Relaxed structures: TbRh3B2

In TbRh3B2, one B atom in 12 was replaced by C or Cl. All runs used one cell of 36 atoms, in which the atoms and the lattice relaxed.

TbRh3B2 (P6/mmm), spin-polarized, relaxed in PBEsol:
{"group": "P6/mmm", "cell": {"a": 5.365, "c": 3.088}, "sites": [["B", "2c", "1/3", "2/3", 0], ["Rh", "3g", 0, 0.5, 0.5], ["Tb", "1a", 0, 0, 0]]}

C substituting for B in TbRh3B2 (P6/mmm), 1 in 12, spin-polarized, relaxed in PBEsol:
{"group": "R32", "cell": {"a": 9.261, "c": 18.61}, "sites": [["B", "3a", 0, 0, 0], ["B", "6c", 0, 0, 0.1659], ["B", "6c", 0, 0, 0.3347], ["B", "9d", 0, 0.3374, 0], ["B", "9e", 0, 0.3398, 0.5], ["C", "3b", 0, 0, 0.5], ["Rh", "18f", 0.0002, 0.1675, 0.0819], ["Rh", "18f", 0.0009, 0.1659, 0.4204], ["Rh", "18f", 0.001, 0.1666, 0.2505], ["Tb", "9d", 0, 0.664, 0], ["Tb", "9e", 0, 0.6614, 0.5]]}

Cl substituting for B in TbRh3B2 (P6/mmm), 1 in 12, spin-polarized, relaxed in PBEsol:
{"group": "R32", "cell": {"a": 9.291, "c": 19.076}, "sites": [["B", "3a", 0, 0, 0], ["B", "6c", 0, 0, 0.1708], ["B", "6c", 0, 0, 0.3259], ["B", "9d", 0, 0.3121, 0], ["B", "9e", 0, 0.3267, 0.5], ["Cl", "3b", 0, 0, 0.5], ["Rh", "18f", 0.0002, 0.1696, 0.2473], ["Rh", "18f", 0.0018, 0.1657, 0.0902], ["Rh", "18f", 0.0037, 0.1732, 0.6003], ["Tb", "9d", 0, 0.6839, 0], ["Tb", "9e", 0, 0.6756, 0.5]]}
